Hexagonal Mn2SbP2 from first principles

Mn2SbP2 was built from Cr2SbP2 (P63/mmc; itself made from Ni2SbTe2 by substitution) by replacing Cr by Mn.

We optimised the atoms and lattice with plane-wave rev-vdW-DF2 in VASP, keeping the symmetry.

Computing times, on virtual CPUs of a shared server
Method | k-points | One run
rev-vdW-DF2 (VASP) | 12×12×2 | 2.8 min on 8 CPUs
One run is the wall time to compute the 10-atom cell from scratch, at fixed geometry with those k-points, plus any analysis of its bands, orbitals and charges, which differs between methods.

A machine-learned potential finds that this structure, once disturbed, distorts and gains at least 142 meV per atom. The density of states is a broadened average over interpolated bands, and can be 20% or more from the value at the Fermi level itself. The formation energy's elemental references include antiferromagnetic fcc Mn and orthorhombic P. The spins were started parallel, and another order may lie lower.

The crystal is hexagonal (P63/mmc). Its primitive cell in POSCAR format:
Mn2SbP2
1.0
3.1907 0 0
-1.5954 2.7633 0
0 0 17.6612
P Mn Sb
4 4 2
Direct
0.3333 0.6667 0.5602
0.6667 0.3333 0.0602
0.6667 0.3333 0.4398
0.3333 0.6667 0.9398
0 0 0.1367
0 0 0.6367
0 0 0.8633
0 0 0.3633
0.3333 0.6667 0.25
0.6667 0.3333 0.75

Formation energy (eV/atom): rev-vdW-DF2 gives −0.014
Spin moment per atom (μB): rev-vdW-DF2 gives 0.79
Volume per atom (Å³): rev-vdW-DF2 gives 15.57
Density of states at E_F (states/eV per atom): rev-vdW-DF2 gives 0.60

It has no band gap in rev-vdW-DF2, and the states at the Fermi level are mainly Mn d.